Computed properties of ZrNbO4F (P2221)

The starting structure is a calculated one, made by putting other elements into a structure from the Materials Project or the Crystallography Open Database and relaxing it with the learned potential PET-OMat.

The geometry is from HSE06 (our DFT code, 420 eV cutoff) under symmetry constraints. Single-point runs followed with r2SCAN+rVV10 (VASP). Values from r2SCAN (our DFT code) and the machine-learned potential SevenNet-l3i5 follow a separate relaxation.

Computing times, on virtual CPUs of a shared AMD EPYC server
Method | k-points | One run
HSE06 (our DFT code) | 6×4×3 | 70 s on 2 CPUs
r2SCAN (our DFT code) | 6×4×3 | 51 s on 1 CPU
r2SCAN+rVV10 (VASP) | 6×4×3 | not given
TM (VASP) | 6×4×3 | not given
DD-r2SCANH (our DFT code) | 3×2×2 | 62 s on 1 CPU
HSE06+BSE (VASP) | 6×4×3 | not given
SevenNet-l3i5 | n/a | under 1 s on 1 CPU
One run is the wall time to compute the 14-atom cell from scratch, at fixed geometry with those k-points, plus any analysis of its bands, orbitals and charges, which differs between methods. One run of DD-r2SCANH (our DFT code) leaves out the run for its permittivity. The time of a method with +BSE in its name includes its semilocal bands and screening, but not the run whose gap it borrows.

{"space_group": "P2221 (No. 17)", "abc_angstrom": [4.147, 6.19, 7.225], "angles": [90, 90, 90], "sites": [["O", "2a", 0.4861, 0, 0], ["O", "2c", 0, 0.1107, 0.25], ["O", "4e", 0.0142, 0.3094, 0.5552], ["F", "2d", 0.5, 0.4387, 0.25], ["Zr", "2c", 0, 0.4554, 0.25], ["Nb", "2a", 0.9059, 0, 0]]}

Zr has 2 F at 2.08 and 5 O at 2.03 to 2.38 Å; Nb has 5 O at 1.74 to 1.98 Å.

Property | Method and value
Band gap (eV) | HSE06 gives 4.80, r2SCAN gives 3.60, r2SCAN+rVV10 gives 3.65
Formation energy (eV/atom) | HSE06 gives −3.208, r2SCAN gives −3.340, SevenNet-l3i5 gives −2.971
Volume per atom (Å³) | HSE06 gives 13.25, r2SCAN gives 13.33, SevenNet-l3i5 gives 13.96
Bulk modulus (GPa) | SevenNet-l3i5 gives 131
Harmonic-mean hole mass (m_e) | r2SCAN gives 1.89
Shear modulus (GPa) | SevenNet-l3i5 gives 55

In HSE06 the gap is nearly direct. Excitons were added by the Bethe-Salpeter equation (HSE06+BSE, in VASP), on PBEsol bands moved rigidly to the gap of HSE06. In tests, such excitons' binding energies lay up to 35% above those of published calculations. The ions are held still. In a polar crystal their screening weakens the real binding, at times severalfold if it is well under 1 eV. The equation's k-mesh and limited bands can put its refractive index 5% off, or 10% near the absorption edge. HSE06's gap is often 1 to 3 eV too narrow in a wide-gap crystal, and about 1 eV in a thin film, which puts the excitons too low by as much, and an index up to 15% too high. In HSE06+BSE, the lowest direct exciton's binding energy is 0.88 eV, the lowest bright exciton's energy is 4.01 eV and the mean refractive index at 589 nm is 2.18. The binding energy counts from the smallest direct gap, and that exciton is dark or weak.

At 0 K, HSE06 finds no imaginary vibration at the zone centre.